Crystal record: CaMg2P2O8 (R-3)

This crystal was derived from BaMg2P2O8 (R-3) by replacing Ba by Ca.

Method
Our DFT code relaxed the cell in r2SCAN, with our DFT code's soft PAW datasets, plane waves to 500 eV, Gaussian smearing of 0.02 eV. That geometry also served for the hybrid HSE06 (VASP). A copy was also relaxed with PBEsol (our DFT code) and the machine-learned potential SevenNet-0.

Computing times, on virtual CPUs of a shared AMD EPYC server
Method | k-points | One run
r2SCAN (our DFT code) | 6×6×6 | 37 s on 1 CPU
PBEsol (our DFT code) | 6×6×6 | 24 s on 1 CPU
r2SCAN+D4 (our DFT code) | 6×6×6 | 26 s on 1 CPU
MGGAC (VASP) | 6×6×6 | not given
B3LYP (our DFT code) | 4×4×4 | 64 s on 1 CPU
HSE06 (VASP) | 4×4×4 | not given
HSE06+BSE (VASP) | 5×5×5 | not given
SevenNet-0 | n/a | under 1 s on 1 CPU
One run is the wall time to compute the 13-atom cell from scratch, at fixed geometry with those k-points, plus any analysis of its bands, orbitals and charges, which differs between methods. The time of a method with +BSE in its name includes its semilocal bands and screening, but not the run whose gap it borrows.

The formation energy's elemental references include orthorhombic P.

Structure
Trigonal, R-3 (No. 148, hexagonal axes), with a = 4.809 Å, c = 20.733 Å
O 6c (0, 0, 0.3449), 18f (0.0170, 0.3743, 0.2239)
Mg 6c (0, 0, 0.1746)
P 6c (0, 0, 0.4174)
Ca 3a (0, 0, 0)

Mg has 6 O at 2.04 to 2.09 Å; P has 4 O at 1.50 to 1.56 Å.

Properties
Band gap (eV): r2SCAN gives 6.32, HSE06 gives 7.35, PBEsol gives 5.35
Formation energy (eV/atom): r2SCAN gives −2.880, PBEsol gives −2.712, SevenNet-0 gives −2.682
Volume per atom (Å³): r2SCAN gives 10.65, PBEsol gives 10.62, SevenNet-0 gives 11.23
Bulk modulus (GPa): PBEsol gives 84, SevenNet-0 gives 66
Harmonic-mean electron mass (m_e): r2SCAN gives 0.441, PBEsol gives 0.432
Long-wavelength refractive index: r2SCAN gives 1.68, PBEsol gives 1.74
Shear modulus (GPa): PBEsol gives 49, SevenNet-0 gives 38
Debye temperature from elasticity (K): PBEsol gives 574, SevenNet-0 gives 514

In r2SCAN the gap is indirect; the valence edge is mainly O p; the conduction edge is mainly O s, Ca s and Mg s. Excitons were added by the Bethe-Salpeter equation (HSE06+BSE, in VASP), on PBEsol bands moved rigidly to the gap of HSE06. In tests, such excitons' binding energies lay up to 35% above those of published calculations. The ions are held still. In a polar crystal their screening weakens the real binding, at times severalfold if it is well under 1 eV. The equation's k-mesh and limited bands can put its refractive index 5% off, or 10% near the absorption edge. HSE06's gap is often 1 to 3 eV too narrow in a wide-gap crystal, and about 1 eV in a thin film, which puts the excitons too low by as much, and an index up to 15% too high. In HSE06+BSE, the lowest direct exciton's binding energy is 0.80 eV, the lowest bright exciton's energy is 6.59 eV and the mean refractive index at 589 nm is 1.75. The binding energy counts from the smallest direct gap, and that exciton is bright.

Stability
At 0 K, r2SCAN finds it unstable, with imaginary vibration at the zone centre (down to 53i cm⁻¹).